Relaxed structures: PbSe2

Hydrostatic pressure was applied to PbSe2. The atoms and the lattice relaxed at each pressure.

PbSe2 (I4/mcm), relaxed in LDA (VASP):
{"group": "I4/mcm", "cell": {"a": 6.333, "c": 7.633}, "sites": [["Pb", "4a", 0, 0, 0.25], ["Se", "8h", 0.1331, 0.3669, 0]]}

PbSe2 (I4/mcm), relaxed in SOGGA (VASP):
{"group": "I4/mcm", "cell": {"a": 6.35, "c": 7.658}, "sites": [["Pb", "4a", 0, 0, 0.25], ["Se", "8h", 0.1329, 0.3671, 0]]}

PbSe2 (I4/mcm), relaxed in HSE12s (our DFT code):
{"group": "I4/mcm", "cell": {"a": 6.445, "c": 7.805}, "sites": [["Pb", "4a", 0, 0, 0.25], ["Se", "8h", 0.1293, 0.3707, 0]]}

PbSe2 (I4/mcm), at 0.5 GPa, relaxed in r2SCAN (our DFT code):
{"group": "I4/mcm", "cell": {"a": 6.46, "c": 7.77}, "sites": [["Pb", "4a", 0, 0, 0.25], ["Se", "8h", 0.13, 0.37, 0]]}

PbSe2 (I4/mcm), at 0.5 GPa, relaxed in PBEsol (our DFT code):
{"group": "I4/mcm", "cell": {"a": 6.365, "c": 7.681}, "sites": [["Pb", "4a", 0, 0, 0.25], ["Se", "8h", 0.1326, 0.3674, 0]]}

PbSe2 (I4/mcm), at 0.5 GPa, relaxed in LDA (VASP):
{"group": "I4/mcm", "cell": {"a": 6.319, "c": 7.604}, "sites": [["Pb", "4a", 0, 0, 0.25], ["Se", "8h", 0.1333, 0.3667, 0]]}

PbSe2 (I4/mcm), at 0.5 GPa, relaxed in SOGGA (VASP):
{"group": "I4/mcm", "cell": {"a": 6.335, "c": 7.627}, "sites": [["Pb", "4a", 0, 0, 0.25], ["Se", "8h", 0.133, 0.367, 0]]}

PbSe2 (I4/mcm), at 0.5 GPa, relaxed in LAK (VASP):
{"group": "I4/mcm", "cell": {"a": 6.579, "c": 7.96}, "sites": [["Pb", "4a", 0, 0, 0.25], ["Se", "8h", 0.1279, 0.3721, 0]]}

PbSe2 (I4/mcm), at 0.5 GPa, relaxed in HSE06 (our DFT code):
{"group": "I4/mcm", "cell": {"a": 6.432, "c": 7.784}, "sites": [["Pb", "4a", 0, 0, 0.25], ["Se", "8h", 0.13, 0.37, 0]]}

PbSe2 (I4/mcm), at 0.5 GPa, relaxed in HSE12s (our DFT code):
{"group": "I4/mcm", "cell": {"a": 6.428, "c": 7.771}, "sites": [["Pb", "4a", 0, 0, 0.25], ["Se", "8h", 0.1295, 0.3705, 0]]}

PbSe2 (I4/mcm), at 1 GPa, relaxed in r2SCAN (our DFT code):
{"group": "I4/mcm", "cell": {"a": 6.443, "c": 7.738}, "sites": [["Pb", "4a", 0, 0, 0.25], ["Se", "8h", 0.1302, 0.3698, 0]]}

PbSe2 (I4/mcm), at 1 GPa, relaxed in PBEsol (our DFT code):
{"group": "I4/mcm", "cell": {"a": 6.35, "c": 7.651}, "sites": [["Pb", "4a", 0, 0, 0.25], ["Se", "8h", 0.1328, 0.3672, 0]]}

PbSe2 (I4/mcm), at 1 GPa, relaxed in LDA (VASP):
{"group": "I4/mcm", "cell": {"a": 6.305, "c": 7.576}, "sites": [["Pb", "4a", 0, 0, 0.25], ["Se", "8h", 0.1334, 0.3666, 0]]}

PbSe2 (I4/mcm), at 1 GPa, relaxed in SOGGA (VASP):
{"group": "I4/mcm", "cell": {"a": 6.321, "c": 7.597}, "sites": [["Pb", "4a", 0, 0, 0.25], ["Se", "8h", 0.1332, 0.3668, 0]]}

PbSe2 (I4/mcm), at 1 GPa, relaxed in LAK (VASP):
{"group": "I4/mcm", "cell": {"a": 6.56, "c": 7.924}, "sites": [["Pb", "4a", 0, 0, 0.25], ["Se", "8h", 0.1281, 0.3719, 0]]}

PbSe2 (I4/mcm), at 1 GPa, relaxed in HSE06 (our DFT code):
{"group": "I4/mcm", "cell": {"a": 6.415, "c": 7.752}, "sites": [["Pb", "4a", 0, 0, 0.25], ["Se", "8h", 0.1302, 0.3698, 0]]}

PbSe2 (I4/mcm), at 1 GPa, relaxed in HSE12s (our DFT code):
{"group": "I4/mcm", "cell": {"a": 6.412, "c": 7.739}, "sites": [["Pb", "4a", 0, 0, 0.25], ["Se", "8h", 0.1297, 0.3703, 0]]}

PbSe2 (I4/mcm), at 1.5 GPa, relaxed in r2SCAN (our DFT code):
{"group": "I4/mcm", "cell": {"a": 6.427, "c": 7.707}, "sites": [["Pb", "4a", 0, 0, 0.25], ["Se", "8h", 0.1304, 0.3696, 0]]}

PbSe2 (I4/mcm), at 1.5 GPa, relaxed in PBEsol (our DFT code):
{"group": "I4/mcm", "cell": {"a": 6.336, "c": 7.621}, "sites": [["Pb", "4a", 0, 0, 0.25], ["Se", "8h", 0.1329, 0.3671, 0]]}

PbSe2 (I4/mcm), at 1.5 GPa, relaxed in LDA (VASP):
{"group": "I4/mcm", "cell": {"a": 6.293, "c": 7.548}, "sites": [["Pb", "4a", 0, 0, 0.25], ["Se", "8h", 0.1336, 0.3664, 0]]}

PbSe2 (I4/mcm), at 1.5 GPa, relaxed in SOGGA (VASP):
{"group": "I4/mcm", "cell": {"a": 6.308, "c": 7.568}, "sites": [["Pb", "4a", 0, 0, 0.25], ["Se", "8h", 0.1334, 0.3666, 0]]}

PbSe2 (I4/mcm), at 1.5 GPa, relaxed in LAK (VASP):
{"group": "I4/mcm", "cell": {"a": 6.541, "c": 7.89}, "sites": [["Pb", "4a", 0, 0, 0.25], ["Se", "8h", 0.1283, 0.3717, 0]]}

PbSe2 (I4/mcm), at 1.5 GPa, relaxed in HSE06 (our DFT code):
{"group": "I4/mcm", "cell": {"a": 6.399, "c": 7.722}, "sites": [["Pb", "4a", 0, 0, 0.25], ["Se", "8h", 0.1304, 0.3696, 0]]}

PbSe2 (I4/mcm), at 1.5 GPa, relaxed in HSE12s (our DFT code):
{"group": "I4/mcm", "cell": {"a": 6.396, "c": 7.71}, "sites": [["Pb", "4a", 0, 0, 0.25], ["Se", "8h", 0.1299, 0.3701, 0]]}
